Relaxed structures: MoSSe

In MoSSe, every Mo atom was replaced by Ti, W or Re. Each began in the structure of MoSSe, and the atoms and the lattice relaxed within its symmetry.

TiSSe (P-6m2), relaxed in PBE+D3(BJ) (GPAW):
{"group": "P-6m2", "cell": {"a": 3.377, "c": 11.916}, "sites": [["S", "2g", 0, 0, 0.1244], ["Se", "2h", "1/3", "2/3", 0.3632], ["Ti", "1b", 0, 0, 0.5], ["Ti", "1c", "1/3", "2/3", 0]]}

TiSSe (P-6m2), held on the lattice of MoSSe, relaxed in PBE+D3(BJ) (GPAW):
{"group": "P-6m2", "cell": {"a": 3.21, "c": 12.394}, "sites": [["S", "2g", 0, 0, 0.1235], ["Se", "2h", "1/3", "2/3", 0.3624], ["Ti", "1b", 0, 0, 0.5], ["Ti", "1c", "1/3", "2/3", 0]]}
